AgCu2Al (Ama2)

AgCu2Al was modelled from AgCu2Sn (Ama2; itself made from Cu3Sn by substitution) by replacing Sn by Al.

How was it computed?
The geometry is from r2SCAN (our DFT code, 500 eV cutoff) under symmetry constraints. Values from PBEsol (our DFT code) follow a separate relaxation.

Computing times, on virtual CPUs of a shared AMD EPYC server
Method | k-points | One run
r2SCAN (our DFT code) | 9×8×8 | 2 min on 1 CPU
PBEsol (our DFT code) | 9×8×8 | 78 s on 1 CPU
SCAN (VASP) | 9×8×8 | not given
HSE06 (our DFT code) | 7×7×7 | 78 s on 6 CPUs
One run is the wall time to compute the 8-atom cell from scratch, at fixed geometry with those k-points, plus any analysis of its bands, orbitals and charges, which differs between methods.

The resistivity is only the part that phonons cause in a perfect, ordered crystal, by the Boltzmann equation with harmonic phonons and no thermal expansion. In tests, half of 74 compounds measured 1.1 to 2 times r2SCAN's value, or 1.2 to 2.1 times PBEsol's, in part from their defects. A quarter measured more, carbides often several times as much, and a few about a third less than was computed. The mean over directions is the inverse of the mean conductivity, and is near a polycrystal's value.

Where are the atoms?
The crystal is orthorhombic (Ama2). Its primitive cell in fractional coordinates:
a, b, c = 4.351, 5.402, 5.402 Å; α, β, γ = 120.63°, 90°, 90°
Cu 0.25 0.1677 0.3296
Cu 0.75 0.3296 0.1677
Cu 0.75 0.8427 0.1763
Cu 0.25 0.1763 0.8427
Ag 0.25 0.6633 0.8388
Ag 0.75 0.8388 0.6633
Al 0.75 0.3221 0.6595
Al 0.25 0.6595 0.3221

What does the calculation predict?
Property | Method and value
Formation energy (eV/atom) | r2SCAN gives −0.066, PBEsol gives −0.101
Volume per atom (Å³) | r2SCAN gives 13.66, PBEsol gives 13.47
Resistivity from phonons at 300 K (mean over directions), in μΩ cm | r2SCAN gives 5.79, PBEsol gives 5.70
Bulk modulus (GPa) | PBEsol gives 139

It has no band gap in r2SCAN. It has none in HSE06 either.

What is known of its stability?
At 0 K, r2SCAN finds no imaginary vibration in a supercell of 96 atoms.